Relaxed structures: Mg4PtSi2

In Mg4PtSi2, one Pt atom in 4 was replaced by Al, Zn or Ag. All runs used one cell of 28 atoms, in which the atoms and the lattice relaxed.

Mg4PtSi2 (R-3m), relaxed in PBEsol:
{"group": "R-3m", "cell": {"a": 4.392, "c": 25.188}, "sites": [["Mg", "6c", 0, 0, 0.2025], ["Mg", "6c", 0, 0, 0.3759], ["Pt", "3a", 0, 0, 0], ["Si", "6c", 0, 0, 0.0937]]}

Mg4PtSi2 (R-3m), relaxed in r2SCAN+SOC:
{"group": "R-3m", "cell": {"a": 4.4, "c": 25.214}, "sites": [["Mg", "6c", 0, 0, 0.2024], ["Mg", "6c", 0, 0, 0.3764], ["Pt", "3a", 0, 0, 0], ["Si", "6c", 0, 0, 0.0937]]}

Mg4PtSi2 (R-3m), relaxed in HSE06:
{"group": "R-3m", "cell": {"a": 4.406, "c": 25.216}, "sites": [["Mg", "6c", 0, 0, 0.2024], ["Mg", "6c", 0, 0, 0.3775], ["Pt", "3a", 0, 0, 0], ["Si", "6c", 0, 0, 0.0937]]}

Mg4PtSi2 (R-3m), relaxed in HSEsol:
{"group": "R-3m", "cell": {"a": 4.384, "c": 25.09}, "sites": [["Mg", "6c", 0, 0, 0.2024], ["Mg", "6c", 0, 0, 0.3769], ["Pt", "3a", 0, 0, 0], ["Si", "6c", 0, 0, 0.0936]]}

Al substituting for Pt in Mg4PtSi2 (R-3m), 1 in 4, relaxed in r2SCAN:
{"group": "R-3m", "cell": {"a": 8.838, "c": 25.283}, "sites": [["Al", "3a", 0, 0, 0], ["Mg", "6c", 0, 0, 0.2033], ["Mg", "6c", 0, 0, 0.3767], ["Mg", "18h", 0.0013, 0.5006, 0.203], ["Mg", "18h", 0.0154, 0.5077, 0.38], ["Pt", "9e", 0, 0.5, 0], ["Si", "6c", 0, 0, 0.0948], ["Si", "18h", 0.002, 0.501, 0.0945]]}

Al substituting for Pt in Mg4PtSi2 (R-3m), 1 in 4, relaxed in PBEsol:
{"group": "R-3m", "cell": {"a": 8.827, "c": 25.212}, "sites": [["Al", "3a", 0, 0, 0], ["Mg", "6c", 0, 0, 0.2038], ["Mg", "6c", 0, 0, 0.3758], ["Mg", "18h", 0.0009, 0.5005, 0.2031], ["Mg", "18h", 0.0148, 0.5074, 0.3793], ["Pt", "9e", 0, 0.5, 0], ["Si", "6c", 0, 0, 0.0951], ["Si", "18h", 0.0026, 0.5013, 0.0944]]}

Al substituting for Pt in Mg4PtSi2 (R-3m), 1 in 4, relaxed in r2SCAN+SOC:
{"group": "R-3m", "cell": {"a": 8.841, "c": 25.259}, "sites": [["Al", "3a", 0, 0, 0], ["Mg", "6c", 0, 0, 0.2033], ["Mg", "6c", 0, 0, 0.3763], ["Mg", "18h", 0.0012, 0.5006, 0.203], ["Mg", "18h", 0.0157, 0.5078, 0.3797], ["Pt", "9e", 0, 0.5, 0], ["Si", "6c", 0, 0, 0.0948], ["Si", "18h", 0.002, 0.501, 0.0944]]}

Al substituting for Pt in Mg4PtSi2 (R-3m), 1 in 4, relaxed in HSE06:
{"group": "R-3m", "cell": {"a": 8.851, "c": 25.265}, "sites": [["Al", "3a", 0, 0, 0], ["Mg", "6c", 0, 0, 0.2034], ["Mg", "6c", 0, 0, 0.3771], ["Mg", "18h", 0.0017, 0.5009, 0.2031], ["Mg", "18h", 0.0163, 0.5082, 0.3807], ["Pt", "9e", 0, 0.5, 0], ["Si", "6c", 0, 0, 0.0943], ["Si", "18h", 0.0021, 0.5011, 0.0945]]}

Al substituting for Pt in Mg4PtSi2 (R-3m), 1 in 4, relaxed in HSEsol:
{"group": "R-3m", "cell": {"a": 8.809, "c": 25.136}, "sites": [["Al", "3a", 0, 0, 0], ["Mg", "6c", 0, 0, 0.2034], ["Mg", "6c", 0, 0, 0.3766], ["Mg", "18h", 0.0016, 0.5008, 0.2031], ["Mg", "18h", 0.0165, 0.5082, 0.3803], ["Pt", "9e", 0, 0.5, 0], ["Si", "6c", 0, 0, 0.0944], ["Si", "18h", 0.0023, 0.5011, 0.0944]]}

Zn substituting for Pt in Mg4PtSi2 (R-3m), 1 in 4, relaxed in r2SCAN:
{"group": "R-3m", "cell": {"a": 8.82, "c": 25.197}, "sites": [["Mg", "6c", 0, 0, 0.2022], ["Mg", "6c", 0, 0, 0.3765], ["Mg", "18h", 0.0002, 0.5001, 0.2033], ["Mg", "18h", 0.0118, 0.5059, 0.3795], ["Pt", "9e", 0, 0.5, 0], ["Si", "6c", 0, 0, 0.0923], ["Si", "18h", 0.0011, 0.5006, 0.0946], ["Zn", "3a", 0, 0, 0]]}

Zn substituting for Pt in Mg4PtSi2 (R-3m), 1 in 4, relaxed in PBEsol:
{"group": "R-3m", "cell": {"a": 8.806, "c": 25.132}, "sites": [["Mg", "6c", 0, 0, 0.2028], ["Mg", "6c", 0, 0, 0.3758], ["Mg", "18h", 0.0003, 0.5001, 0.7967], ["Mg", "18h", 0.0106, 0.5053, 0.3786], ["Pt", "9e", 0, 0.5, 0], ["Si", "6c", 0, 0, 0.0926], ["Si", "18h", 0.0016, 0.5008, 0.0944], ["Zn", "3a", 0, 0, 0]]}

Zn substituting for Pt in Mg4PtSi2 (R-3m), 1 in 4, relaxed in r2SCAN+SOC:
{"group": "R-3m", "cell": {"a": 8.821, "c": 25.173}, "sites": [["Mg", "6c", 0, 0, 0.2022], ["Mg", "6c", 0, 0, 0.3761], ["Mg", "18h", 0, 0.5, 0.2032], ["Mg", "18h", 0.0119, 0.506, 0.3792], ["Pt", "9e", 0, 0.5, 0], ["Si", "6c", 0, 0, 0.0924], ["Si", "18h", 0.0011, 0.5006, 0.0945], ["Zn", "3a", 0, 0, 0]]}

Zn substituting for Pt in Mg4PtSi2 (R-3m), 1 in 4, relaxed in HSE06:
{"group": "R-3m", "cell": {"a": 8.836, "c": 25.206}, "sites": [["Mg", "6c", 0, 0, 0.2021], ["Mg", "6c", 0, 0, 0.3768], ["Mg", "18h", 0.0005, 0.5002, 0.2034], ["Mg", "18h", 0.0139, 0.5069, 0.3807], ["Pt", "9e", 0, 0.5, 0], ["Si", "6c", 0, 0, 0.0925], ["Si", "18h", 0.0016, 0.5008, 0.0945], ["Zn", "3a", 0, 0, 0]]}

Zn substituting for Pt in Mg4PtSi2 (R-3m), 1 in 4, relaxed in HSEsol:
{"group": "R-3m", "cell": {"a": 8.793, "c": 25.066}, "sites": [["Mg", "6c", 0, 0, 0.2022], ["Mg", "6c", 0, 0, 0.3764], ["Mg", "18h", 0.0003, 0.5001, 0.2034], ["Mg", "18h", 0.0132, 0.5066, 0.3801], ["Pt", "9e", 0, 0.5, 0], ["Si", "6c", 0, 0, 0.0923], ["Si", "18h", 0.0016, 0.5008, 0.0944], ["Zn", "3a", 0, 0, 0]]}

Ag substituting for Pt in Mg4PtSi2 (R-3m), 1 in 4, relaxed in r2SCAN:
{"group": "R-3m", "cell": {"a": 8.813, "c": 25.343}, "sites": [["Ag", "3a", 0, 0, 0], ["Mg", "6c", 0, 0, 0.2026], ["Mg", "6c", 0, 0, 0.3763], ["Mg", "18h", 0.0005, 0.5003, 0.7974], ["Mg", "18h", 0.0093, 0.5046, 0.3802], ["Pt", "9e", 0, 0.5, 0], ["Si", "6c", 0, 0, 0.0956], ["Si", "18h", 0.0018, 0.5009, 0.094]]}

Ag substituting for Pt in Mg4PtSi2 (R-3m), 1 in 4, relaxed in PBEsol:
{"group": "R-3m", "cell": {"a": 8.797, "c": 25.278}, "sites": [["Ag", "3a", 0, 0, 0], ["Mg", "6c", 0, 0, 0.203], ["Mg", "6c", 0, 0, 0.3754], ["Mg", "18h", 0.0006, 0.5003, 0.7974], ["Mg", "18h", 0.008, 0.504, 0.3789], ["Pt", "9e", 0, 0.5, 0], ["Si", "6c", 0, 0, 0.0955], ["Si", "18h", 0.0021, 0.501, 0.0938]]}

Ag substituting for Pt in Mg4PtSi2 (R-3m), 1 in 4, relaxed in r2SCAN+SOC:
{"group": "R-3m", "cell": {"a": 8.814, "c": 25.323}, "sites": [["Ag", "3a", 0, 0, 0], ["Mg", "6c", 0, 0, 0.2026], ["Mg", "6c", 0, 0, 0.3758], ["Mg", "18h", 0.0006, 0.5003, 0.7974], ["Mg", "18h", 0.0093, 0.5047, 0.3798], ["Pt", "9e", 0, 0.5, 0], ["Si", "6c", 0, 0, 0.0956], ["Si", "18h", 0.0019, 0.5009, 0.0939]]}

Ag substituting for Pt in Mg4PtSi2 (R-3m), 1 in 4, relaxed in HSE06:
{"group": "R-3m", "cell": {"a": 8.829, "c": 25.337}, "sites": [["Ag", "3a", 0, 0, 0], ["Mg", "6c", 0, 0, 0.2027], ["Mg", "6c", 0, 0, 0.3768], ["Mg", "18h", 0.0005, 0.5003, 0.7973], ["Mg", "18h", 0.01, 0.505, 0.3814], ["Pt", "9e", 0, 0.5, 0], ["Si", "6c", 0, 0, 0.0957], ["Si", "18h", 0.0023, 0.5012, 0.094]]}

Ag substituting for Pt in Mg4PtSi2 (R-3m), 1 in 4, relaxed in HSEsol:
{"group": "R-3m", "cell": {"a": 8.785, "c": 25.19}, "sites": [["Ag", "3a", 0, 0, 0], ["Mg", "6c", 0, 0, 0.2028], ["Mg", "6c", 0, 0, 0.3763], ["Mg", "18h", 0.0007, 0.5003, 0.7973], ["Mg", "18h", 0.0094, 0.5047, 0.3805], ["Pt", "9e", 0, 0.5, 0], ["Si", "6c", 0, 0, 0.0955], ["Si", "18h", 0.0023, 0.5011, 0.0938]]}
